Monoclinic B3P2As from first principles

This crystal was modelled from Ga3P2As (Cm; itself made from GaP by substitution) by replacing Ga by B.

Structure relaxed by r2SCAN in the program VASP. Also run on that structure: the hybrid HSE06@PBE (GPAW). Relaxed separately: PBEsol (VASP).

Computing times, on virtual CPUs of a shared Intel Xeon server
Method | k-points | One run
r2SCAN (VASP) | 7×7×3 | not given
PBEsol (VASP) | 7×7×3 | not given
r2SCAN+D3(BJ) (GPAW) | 7×7×3 | 4.1 min on 6 CPUs
HSE06@PBE (GPAW) | 4×4×2 | 2.8 min on 2 CPUs
One run is the wall time to compute the 12-atom cell from scratch, at fixed geometry with those k-points, plus any analysis of its bands, orbitals and charges, which differs between methods.

The formation energy's elemental references include orthorhombic P.

data_B3P2As
_symmetry_space_group_name_H-M 'Cm'
_symmetry_Int_Tables_number 8
_cell_length_a 12.153
_cell_length_b 3.246
_cell_length_c 7.785
_cell_angle_alpha 90
_cell_angle_beta 106.18
_cell_angle_gamma 90
loop_
_atom_site_label
_atom_site_fract_x
_atom_site_fract_y
_atom_site_fract_z
P1 0.8485 0 0.8185
P2 0.5115 0 0.152
P3 0.9048 0 0.433
P4 0.5673 0 0.7652
B1 0.7215 0 0.9323
B2 0.1047 0 0.2171
B3 0.3935 0 0.284
B4 0.7846 0 0.5588
B5 0.0517 0 0.617
B6 0.4439 0 0.8907
As1 0.2355 0 0.0948
As2 0.1805 0 0.4886

At 0 K, the machine-learned potential MACE-MPA-0 finds no imaginary vibration in a supercell of 24 atoms.

Property | r2SCAN | HSE06@PBE | PBEsol
Band gap (eV) | 1.25 | 1.75 | 0.89
Formation energy (eV/atom) | −0.341 | n/a | −0.281
Volume per atom (Å³) | 12.29 | n/a | 12.20
Harmonic-mean electron mass (m_e) | n/a | n/a | 0.344
Harmonic-mean hole mass (m_e) | 0.32 | n/a | 0.34

In r2SCAN the gap is indirect; the valence edge is mainly B p, P p and As p; the conduction edge is mainly B p and P p.